Crystal record: PdPtCo2O4 (P2/m)

The starting structure is that of PdCoO2 (R-3m), with 1/2 of the Pd replaced by Pt in one ordered arrangement.

VASP relaxed the cell in PBE, with PBE PAW potentials (O, Co, Pd, Pt), a 520 eV cutoff, Gaussian smearing of 0.1 eV. A copy was also relaxed with the machine-learned potential PET-MAD-S 1.6.

Computing times, on virtual CPUs of a shared server
Method | k-points | One run
PBE (VASP) | 9×14×7 | 3.9 min on 4 CPUs
PET-MAD-S 1.6 | n/a | under 1 s on 1 CPU
One run is the wall time to compute the 8-atom cell from scratch, at fixed geometry with those k-points, plus any analysis of its bands, orbitals and charges, which differs between methods.

The density of states is a broadened average over interpolated bands, and can be 20% or more from the value at the Fermi level itself. The orbitals' densities at the program's own Fermi level add up to more than the PBE density of states. Two such values in three are over 10% too low, and some by half. The properties listed below are for a state with no moment on Co.

The crystal is monoclinic (P2/m). Its primitive cell in POSCAR format:
PdPtCo2O4
1.0
-1.3276 4.7764 0
0 0 2.8517
6.1852 0.0001 0
O Co Pd Pt
4 2 1 1
Direct
0.8865 0 0.6612
0.1135 0 0.3388
0.3881 0.5 0.6638
0.6119 0.5 0.3362
0.5 0 0.5
0 0.5 0.5
0 0 0
0.5 0.5 0

Property | Method and value
Formation energy (eV/atom) | PBE gives −0.861
Volume per atom (Å³) | PBE gives 10.53, PET-MAD-S 1.6 gives 10.24
Bulk modulus (GPa) | PET-MAD-S 1.6 gives 240
Density of states at E_F (states/eV per atom) | PBE gives 0.19

It has no band gap in PBE, and the states at the Fermi level are mainly Pd d, Pt d and Co d.

At 0 K, PET-MAD-S 1.6 finds no imaginary vibration in a supercell of 32 atoms.